Computed properties of LaCu3Sb2 (P-3m1)

LaCu3Sb2 was built from LaCu3P2 (P-3m1) by replacing P by Sb.

The geometry is from r2SCAN (VASP, 500 eV cutoff) under symmetry constraints. Values from PBEsol (VASP) and the machine-learned potential PET-OMat-S follow a separate relaxation.

Computing times, on virtual CPUs of a shared Intel Xeon server
Method | k-points | One run
r2SCAN (VASP) | 11×11×6 | not given
r2SCAN (GPAW) | 11×11×6 | 2.5 min on 8 CPUs
PBEsol (VASP) | 11×11×6 | not given
LAK (VASP) | 11×11×6 | not given
OFR2 (VASP) | 11×11×6 | not given
M06-SX (VASP) | 6×6×3 | not given
HSE06 (VASP) | 10×10×6 | not given
PET-OMat-S | n/a | under 1 s on 1 CPU
One run is the wall time to compute the 6-atom cell from scratch, at fixed geometry with those k-points, plus any analysis of its bands, orbitals and charges, which differs between methods. HSE06 (VASP) takes its exact exchange from every second k-point along each axis.

A machine-learned potential finds that this structure, once disturbed, distorts and gains at least 27 meV per atom. The density of states is a broadened average over interpolated bands, and can be 20% or more from the value at the Fermi level itself.

The crystal is trigonal (P-3m1). Its primitive cell in JSON:
{"lattice_angstrom": [[4.3632, 0.0, 0.0], [-2.1816, 3.7786, 0.0], [0.0, 0.0, 7.39]], "species": ["Sb", "Sb", "Cu", "Cu", "Cu", "La"], "fractional": [[0.3333, 0.6667, 0.7317], [0.6667, 0.3333, 0.2683], [0.0, 0.0, 0.5], [0.3333, 0.6667, 0.3656], [0.6667, 0.3333, 0.6344], [0.0, 0.0, 0.0]]}

Method | Formation energy (eV/atom) | Volume per atom (Å³) | Density of states at E_F (states/eV per atom)
r2SCAN | −0.445 | 20.31 | 0.09
PBEsol | −0.390 | 19.58 | 0.12
PET-OMat-S | −0.357 | 20.43 | n/a

It has no band gap in r2SCAN, and the states at the Fermi level are mainly Cu d and Sb p. It has none in HSE06 either.

At 0 K, PET-OMat-S finds it unstable against strain.